AgGaO2 (Cmmm)

This crystal was derived from CuGaO2 (Cmmm; itself made from ZnO by substitution) by replacing Cu by Ag.

The geometry is from PBE (VASP, 520 eV cutoff) under symmetry constraints. Values from the machine-learned potential SevenNet-l3i5 follow a separate relaxation.

Computing times, on virtual CPUs of a shared server
Method | k-points | One run
PBE (VASP) | 7×7×13 | 3.2 min on 4 CPUs
SevenNet-l3i5 | n/a | under 1 s on 1 CPU
One run is the wall time to compute the 8-atom cell from scratch, at fixed geometry with those k-points, plus any analysis of its bands, orbitals and charges, which differs between methods.

A machine-learned potential finds that this structure, once disturbed, distorts and gains at least 10 meV per atom.

{"space_group": "Cmmm (No. 65)", "abc_angstrom": [7.989, 9.798, 3.117], "angles": [90, 90, 90], "sites": [["O", "4h", 0.1995, 0, 0.5], ["O", "4i", 0, 0.3643, 0], ["Ag", "4j", 0, 0.1846, 0.5], ["Ga", "4g", 0.3291, 0, 0]]}

Ga has 4 O at 1.87 to 1.91 Å; Ag has 4 O at 2.35 to 2.41 Å.

Property | PBE | SevenNet-l3i5
Band gap (eV) | 0.02 | n/a
Formation energy (eV/atom) | −1.095 | −1.100
Volume per atom (Å³) | 15.25 | 15.23

The PBE gap is so narrow that the bands may be crossed or inverted.

At 0 K, SevenNet-l3i5 finds a vibration that is very soft or unstable.